Li2TeO3 (Cmm2)

Li2TeO3 was modelled from Hg2TeO3 (Pma2) by replacing Hg by Li.

How was it computed?
The geometry is from r2SCAN+D3(BJ) (VASP, 520 eV cutoff) under symmetry constraints. Single-point runs followed with the hybrid HSE06@PBE (GPAW). Values from PBE+D3(BJ) (VASP) follow a separate relaxation.

Computing times, on virtual CPUs of a shared server
Method | k-points | One run
r2SCAN+D3(BJ) (VASP) | 2×5×7 | not given
PBE+D3(BJ) (VASP) | 2×5×7 | not given
revTPSS (VASP) | 2×5×7 | not given
HSE06@PBE (GPAW) | 1×3×4 | 60 s on 2 CPUs
One run is the wall time to compute the 12-atom cell from scratch, at fixed geometry with those k-points, plus any analysis of its bands, orbitals and charges, which differs between methods.

An atom moved by 0.9 Å as the cell relaxed, so its bonds may not be those that it was built with. The cell's proportions changed by 56% as it relaxed. A machine-learned potential finds that this structure, once disturbed, distorts and gains at least 45 meV per atom. The HSE06@PBE k-mesh misses a band edge, which was reached by a step of 0.09 eV along the r2SCAN+D3(BJ) bands. Spin-orbit coupling is left out of the properties listed below, though the crystal holds Te.

Where are the atoms?
The crystal is orthorhombic (Cmm2). Its 12-atom cell in POSCAR format:
Li2TeO3
1.0
10.0905 0 0
0 4.1052 0
0 0 4.112
O Te Li
6 2 4
Direct
0.75 0.75 0.3608
0.25 0.25 0.3608
0.3954 0.75 0.1377
0.1046 0.75 0.1377
0.8954 0.25 0.1377
0.6046 0.25 0.1377
0.25 0.75 0.4243
0.75 0.25 0.4243
0.0825 0.25 0.1232
0.9175 0.75 0.1232
0.4175 0.25 0.1232
0.5825 0.75 0.1232

What is known of its stability?
At 0 K, PBE+D3(BJ) finds it unstable against strain.

What does the calculation predict?
Property | r2SCAN+D3(BJ) | HSE06@PBE | PBE+D3(BJ)
Band gap (eV) | 2.80 | 3.68 | 2.29
Formation energy (eV/atom) | −1.743 | n/a | −1.635
Volume per atom (Å³) | 14.19 | n/a | 13.73
Harmonic-mean electron mass (m_e) | 0.808 | n/a | n/a

In r2SCAN+D3(BJ) the valence edge is mainly O p; the conduction edge is mainly Te p and O p.